Sc3Ga2Al3N8 (Cm)

Sc3Ga2Al3N8 was built from Sc3In2Al3N8 (Cm; itself made from ScN by substitution) by replacing In by Ga.

Method
r2SCAN: meta-GGA DFT (VASP), gave the structure
PBE: plane-wave DFT (VASP), relaxed for itself
MACE-MPA-0: machine-learned potential, relaxed for itself

Computing times, on virtual CPUs of a shared server
Method | k-points | One run
r2SCAN (VASP) | 7×7×4 | 4.2 min on 4 CPUs
PBE (VASP) | 7×7×4 | 4.5 min on 2 CPUs
SCAN (VASP) | 7×7×4 | 8.4 min on 2 CPUs
MACE-MPA-0 | n/a | under 1 s on 1 CPU
One run is the wall time to compute the 16-atom cell from scratch, at fixed geometry with those k-points, plus any analysis of its bands, orbitals and charges, which differs between methods.

Structure
Monoclinic, Cm (No. 8), with a = 9.548 Å, b = 4.361 Å, c = 8.423 Å, β = 116.0°
N 2a (0.761, 0, 0.876), 2a (0.997, 0, 0.748), 2a (0.237, 0, 0.606), 2a (0.492, 0, 0.485), 2a (0.760, 0, 0.390), 2a (0.010, 0, 0.255), 2a (0.238, 0, 0.131), 2a (0.500, 0, 0.007)
Al 2a (0.001, 0, 0.006), 2a (0.002, 0, 0.495), 2a (0.246, 0, 0.373)
Sc 2a (0.249, 0, 0.875), 2a (0.495, 0, 0.741), 2a (0.754, 0, 0.135)
Ga 2a (0.753, 0, 0.624), 2a (0.504, 0, 0.253)

Sc has 6 N at 2.12 to 2.28 Å; Al has 6 N at 2.00 to 2.19 Å; Ga has 6 N at 2.00 to 2.29 Å.

Properties
Property | r2SCAN | PBE | MACE-MPA-0
Band gap (eV) | 1.93 | 1.53 | n/a
Formation energy (eV/atom) | −1.354 | −1.093 | −1.137
Volume per atom (Å³) | 9.85 | 10.05 | 10.01
Harmonic-mean electron mass (m_e) | 0.699 | 0.716 | n/a
Harmonic-mean hole mass (m_e) | 0.48 | 0.47 | n/a

In r2SCAN the gap is indirect; the valence edge is mainly N p; the conduction edge is mainly Sc d.

Stability
At 0 K, MACE-MPA-0 finds it unstable, with imaginary vibration at the zone centre (down to 103i cm⁻¹).